MnAs2F12 (I-42d)

The starting structure is Materials Project mp-29108.

VASP relaxed the atoms and the lattice in PBE+U, with PBE PAW potentials (F, Mn_pv, As), a 520 eV cutoff, Gaussian smearing of 0.05 eV, U = 3.9 eV on Mn d and 4×4×4 k-points along the computed cell's own vectors. r2SCAN was run once at that geometry, with no U, from the same starting spins. The spins are collinear and spin–orbit coupling is left out, so no moment has an orbital part. An atom's moment is the part within a sphere round it, so the atoms' moments needn't add up to the cell's. In a test, such moments on V to Ni lay typically 0.2 to 0.4 μB from measured ordered moments. In a test, a search of spin orders like the one below ended with antiparallel spins for three in four known antiferromagnets, and with parallel ones for seven in eight ferromagnets.

Computing times, on virtual CPUs of a shared Intel Xeon server
Method | k-points | Work | Runs | Total CPU time
PBE+U (VASP) | 4×4×4 | 1 cell of 30 atoms, relaxed | 3 | 3.9 h
r2SCAN (VASP) | 4×4×4 | 1 cell of 30 atoms, fixed geometry | 1 | 3.2 h
A total includes any relaxation, mostly from another method's geometry, and further runs for band edges, spin states, other properties or references, whose cells and meshes can differ.

The PBE+U formation energy is against the pure elements, each relaxed by the same method but with no U on Mn. It includes the fitted corrections of Wang et al. (2021) that the Materials Project uses: −0.462 eV for each F and −1.668 eV for each Mn. In a test on known compounds, such values lay typically 0.05 eV per atom from measured enthalpies, and over 0.18 in one case of ten. It doesn't show whether the crystal is stable against other compounds.

The crystal is tetragonal (I-42d). Its 30-atom cell in extended XYZ format, in Å:
30
Lattice="-3.8332 3.8332 7.8187 3.8332 -3.8332 7.8187 3.8332 3.8332 -7.8187" pbc="T T T"
F 0.306 1.239 3.221
F 3.527 2.594 -4.598
F -1.239 3.527 7.13
F 2.594 4.139 4.598
F 1.239 -0.306 12.417
F -0.306 5.072 0.689
F 4.995 0.279 1.816
F 4.113 -1.162 6.003
F 3.554 1.162 6.003
F 1.162 -0.279 9.912
F 2.671 4.113 2.093
F 2.671 -0.279 1.816
F 3.554 2.671 -2.093
F 0.279 1.162 5.725
F 0.441 2.069 8.332
F 2.069 -0.441 7.305
F 1.764 4.275 -0.514
F 0.441 1.764 11.214
F 3.392 2.069 3.396
F 3.392 1.764 0.514
F 1.764 -0.441 4.423
F 2.069 4.275 -3.396
F 1.239 4.139 7.13
F 0.306 2.594 0.689
Mn 3.833 0 3.909
Mn 0 0 7.819
As 0 0 4.386
As 0 0 11.252
As 3.833 0 7.342
As 3.833 0 0.476

Spin moments in μB, in the same order of atoms:
PBE+U: 0.00 0.00 0.00 0.00 0.00 0.00 0.01 0.01 0.01 0.01 0.01 0.01 0.01 0.01 0.01 0.01 0.01 0.01 0.01 0.01 0.01 0.01 0.00 0.00 4.70 4.70 0.01 0.01 0.01 0.01
r2SCAN: 0.00 0.00 0.00 0.00 0.00 0.00 0.01 0.01 0.01 0.01 0.01 0.01 0.01 0.01 0.01 0.01 0.01 0.01 0.01 0.01 0.01 0.01 0.00 0.00 4.66 4.66 0.01 0.01 0.01 0.01

Property | Method and value
Net spin moment of the 30-atom cell | PBE+U gives 10.00 μB, r2SCAN gives 10.00 μB
Formation energy | PBE+U gives −2.562 eV/atom
Volume | PBE+U gives 15.32 Å³ per atom

In PBE+U the state given has parallel spins, and a gap at the computed k-points. Its spins started with sizes of 5 μB on Mn. The crystal was first relaxed from a start with parallel spins, and one other pattern of signs was then tried at that geometry. The first state is the one given. The other had antiparallel spins that cancel, and lay within 1 meV per atom of Mn of it, above or below. So small a difference leaves the true order open. The relaxation kept the symmetry of the atoms and their starting spins. Any distortions of under 0.02 Å were then averaged out.

The measured lattice constant a is 7.5076 Å at 293 K (Borrmann et al., 1997), while PBE+U gives 7.666 Å. The measured lattice constant c is 15.4444 Å at 293 K (Borrmann et al., 1997), while PBE+U gives 15.637 Å.